ZrPdPt7 (Fmm2)

This crystal was built from TiPt8 (I4/mmm) by replacing Ti by Zr, then replacing 12.5% of the Pt by Pd in an ordered pattern.

Method
Structure relaxed by r2SCAN in a DFT program. Relaxed separately: PBEsol and the machine-learned potential PET-OMat-S.

Computing times, on virtual CPUs of a shared AMD EPYC server
Method | k-points | One run
r2SCAN | 9×9×9 | 3.8 min on 1 CPU
PBEsol | 9×9×9 | 2.4 min on 1 CPU
r2SCAN+SOC | 9×9×9 | 2.3 min on 4 CPUs
PET-OMat-S | n/a | under 1 s on 1 CPU
PBEsol+DMFT (w2dynamics) | 10×10×10 | not given
One run is the wall time to compute the 9-atom cell from scratch, at fixed geometry with those k-points, plus any analysis of its bands, orbitals and charges, which differs between methods. DMFT's k-points and times are for primitive cells, which can have fewer atoms, and one run covers its bands and all the iterations of its loop.

The density of states is a broadened average over interpolated bands, and can be 20% or more from the value at the Fermi level itself. The k-mesh alone can make changes of about 3% in the density of states, so its trend here is hardly resolved.

Structure
{"space_group": "Fmm2 (No. 42)", "abc_angstrom": [3.953, 12.009, 11.879], "angles": [90, 90, 90], "sites": [["Zr", "4a", 0, 0, 0.0002], ["Pd", "4a", 0, 0, 0.3339], ["Pt", "4a", 0, 0, 0.6661], ["Pt", "8c", 0, 0.1647, 0.4995], ["Pt", "8c", 0, 0.1663, 0.1661], ["Pt", "8c", 0, 0.3337, 0.3343]]}

Properties
Property | r2SCAN | PBEsol | PET-OMat-S
Formation energy (eV/atom) | −0.544 | −0.513 | −0.520
Volume per atom (Å³) | 15.66 | 15.37 | 15.97
Bulk modulus (GPa) | n/a | 259 | 219
Density of states within 0.4 eV of E_F (states/eV per atom) | 0.80 | 0.83 | n/a
Shear modulus (GPa) | n/a | 93 | 74
Debye temperature from elasticity (K) | n/a | 299 | 269

It has no band gap in r2SCAN, and the states at the Fermi level are mainly Pt d. The force field EAM disagrees on the shear modulus, giving 32 GPa. Dynamical mean-field theory (PBEsol+DMFT in w2dynamics; U = 5.1 eV and J = 0.7 eV on Pd d) describes the paramagnet at 600 K. Such results depend on U and J. The paramagnet is a Fermi liquid. It has a mass enhancement of 1.0 and no large unscreened d moment.

Stability
At 0 K, r2SCAN finds no imaginary vibration at the zone centre. Its r2SCAN energy of mixing from ZrPt8 and ZrPd8 in the I4/mmm structure is −11 meV/atom.